Monoclinic WSn2S5Se from first principles

This crystal was derived from MoSn2S5Se (Cm; itself made from SnS2 by substitution) by replacing Mo by W.

Method
We optimised the atoms and lattice with plane-wave r2SCAN+rVV10 in VASP, keeping the symmetry.

Computing times, on virtual CPUs of a shared Intel Xeon server
Method | k-points | One run
r2SCAN+rVV10 (VASP) | 10×10×4 | 3.2 min on 8 CPUs
TM (VASP) | 10×10×4 | 5.3 min on 4 CPUs
One run is the wall time to compute the 9-atom cell from scratch, at fixed geometry with those k-points, plus any analysis of its bands, orbitals and charges, which differs between methods.

A machine-learned potential finds that this structure, once disturbed, distorts and gains at least 20 meV per atom. The formation energy's elemental references include the S8 molecule. The density of states is a broadened average over interpolated bands, and can be 20% or more from the value at the Fermi level itself.

Structure
data_WSn2S5Se
_symmetry_space_group_name_H-M 'Cm'
_symmetry_Int_Tables_number 8
_cell_length_a 13.206
_cell_length_b 3.556
_cell_length_c 8.876
_cell_angle_alpha 90
_cell_angle_beta 102.87
_cell_angle_gamma 90
loop_
_atom_site_label
_atom_site_fract_x
_atom_site_fract_y
_atom_site_fract_z
S1 0.1974 0 0.1214
S2 0.8017 0 0.858
S3 0.4749 0 0.194
S4 0.5103 0 0.798
S5 0.1527 0 0.534
Se1 0.8713 0 0.4993
W1 0.3156 0 0.6793
Sn1 0.0011 0 0.9996
Sn2 0.675 0 0.3163

Properties
Method | Formation energy (eV/atom) | Volume per atom (Å³) | Density of states at E_F (states/eV per atom)
r2SCAN+rVV10 | −0.507 | 22.58 | 0.22

It has no band gap in r2SCAN+rVV10, and the states at the Fermi level are mainly W d and S p.